Crystal record: Mg7In (Fm-3m)

The starting structure is a calculated one from the Alexandria database (agm003261617).

How was it computed?
Structure relaxed by r2SCAN in a DFT program. Relaxed separately: PBEsol and r2SCAN+D3(BJ)+SOC.

Computing times, on virtual CPUs of a shared Intel Xeon server
Method | k-points | One run
r2SCAN | 7×7×7 | 56 s on 1 CPU
PBEsol | 7×7×7 | 27 s on 1 CPU
r2SCAN+D3(BJ)+SOC | 7×7×7 | 85 s on 1 CPU
HSE06 | 6×6×6 | 69 s on 6 CPUs
One run is the wall time to compute the 8-atom cell from scratch, at fixed geometry with those k-points, plus any analysis of its bands, orbitals and charges, which differs between methods.

The resistivity is only the part that phonons cause in a perfect, ordered crystal, by the Boltzmann equation with harmonic phonons and no thermal expansion. In tests, half of 74 compounds measured 1.1 to 2 times r2SCAN's value, or 1.2 to 2.1 times PBEsol's, in part from their defects. A quarter measured more, carbides often several times as much, and a few about a third less than was computed. The density of states is a broadened average over interpolated bands, and can be 20% or more from the value at the Fermi level itself.

Where are the atoms?
The crystal is cubic (Fm-3m). Its primitive cell in POSCAR format:
Mg7In
1.0
0 4.4881 4.4881
4.4881 0 4.4881
4.4881 4.4881 0
Mg In
7 1
Direct
0 0 0
0.5 0 0
0.5 0 0.5
0 0.5 0.5
0 0.5 0
0.5 0.5 0
0 0 0.5
0.5 0.5 0.5

What does the calculation predict?
Property | r2SCAN | PBEsol | r2SCAN+D3(BJ)+SOC
Formation energy (eV/atom) | −0.034 | −0.036 | −0.038
Volume per atom (Å³) | 22.60 | 22.52 | 22.02
Resistivity from phonons at 300 K (mean over directions), in μΩ cm | 5.65 | 5.39 | n/a
Bulk modulus (GPa) | n/a | 39 | n/a
Density of states at E_F (states/eV per atom) | 0.40 | 0.43 | 0.39
Shear modulus (GPa) | n/a | 22 | n/a

It has no band gap in r2SCAN, and the states at the Fermi level are mainly Mg p and Mg s. It has none in HSE06 either.

What is known of its stability?
At 0 K, r2SCAN finds no imaginary vibration in a supercell of 64 atoms.